Relaxed structures: YSc3InN5

Films of YSc3InN5 with (010) faces were cut to different thicknesses. Each has the bulk's composition, and bare surfaces. Indices refer to the conventional cell of the ordered crystal (Imm2). The in-plane lattice was held at the bulk's, and all atoms relaxed.

The (010) surface of YSc3InN5 (Imm2), 4.6 Å film, relaxed in PBEsol (VASP):
20
Lattice="16.1402 0 0 0 3.2512 0 0 0 15.3108" pbc="T T F"
Y 1.603 1.626 6.314
N 3.297 0 6.461
N 12.866 0 6.465
N 16.037 0 6.493
N 6.546 0 6.635
In 4.909 1.626 6.561
Sc 14.421 1.626 6.551
N 9.696 0 6.75
Sc 8.098 1.626 6.719
Sc 11.297 1.626 6.689
Sc 0.028 0 8.592
Sc 3.227 0 8.622
N 1.626 1.626 8.561
In 12.98 0 8.75
N 14.616 1.626 8.676
Sc 6.351 0 8.76
N 4.796 1.626 8.846
N 7.966 1.626 8.818
N 11.367 1.626 8.85
Y 9.673 0 8.997

The (010) surface of YSc3InN5 (Imm2), 6.9 Å film, relaxed in PBEsol (VASP):
30
Lattice="16.1402 0 0 0 3.2512 0 0 0 17.6216" pbc="T T F"
N 3.286 0 6.524
N 6.558 0 6.549
N 9.701 0 6.52
N 12.891 0 6.528
Y 1.612 1.626 6.482
In 4.891 1.626 6.538
N 16.045 0 6.616
Sc 8.048 1.626 6.573
Sc 11.296 1.626 6.583
Sc 14.471 1.626 6.667
Sc 0.012 0 8.811
Sc 3.287 0 8.811
Sc 6.401 0 8.811
Y 9.648 0 8.811
In 12.897 0 8.811
N 1.663 1.626 8.811
N 4.836 1.626 8.811
N 7.942 1.626 8.811
N 11.276 1.626 8.811
N 14.614 1.626 8.811
N 16.045 0 11.006
Sc 8.048 1.626 11.049
Sc 11.296 1.626 11.039
Sc 14.471 1.626 10.955
N 3.286 0 11.097
N 6.558 0 11.073
N 9.701 0 11.102
N 12.891 0 11.094
Y 1.612 1.626 11.14
In 4.891 1.626 11.084

The (010) surface of YSc3InN5 (Imm2), 9.2 Å film, relaxed in PBEsol (VASP):
40
Lattice="16.1402 0 0 0 3.2512 0 0 0 19.9324" pbc="T T F"
Y 1.604 1.626 6.407
N 3.302 0 6.517
N 12.891 0 6.508
N 6.558 0 6.608
N 9.7 0 6.586
N 16.042 0 6.566
In 4.921 1.626 6.561
Sc 8.063 1.626 6.644
Sc 11.269 1.626 6.616
Sc 14.442 1.626 6.623
Sc 3.278 0 8.734
Sc 16.115 0 8.726
N 1.648 1.626 8.689
In 12.907 0 8.789
N 7.956 1.626 8.837
N 11.295 1.626 8.821
N 14.62 1.626 8.782
Sc 6.424 0 8.867
Y 9.674 0 8.899
N 4.831 1.626 8.856
Y 1.604 1.626 11.034
N 3.225 0 11.111
N 12.901 0 11.077
N 16.026 0 11.095
In 4.837 1.626 11.144
Sc 14.495 1.626 11.066
N 6.55 0 11.151
N 9.718 0 11.243
Sc 8.045 1.626 11.206
Sc 11.348 1.626 11.198
Sc 3.199 0 13.316
Sc 6.371 0 13.309
Sc 16.133 0 13.288
N 1.63 1.626 13.346
N 14.629 1.626 13.325
In 12.991 0 13.371
N 4.821 1.626 13.424
N 7.972 1.626 13.367
N 11.372 1.626 13.415
Y 9.674 0 13.525
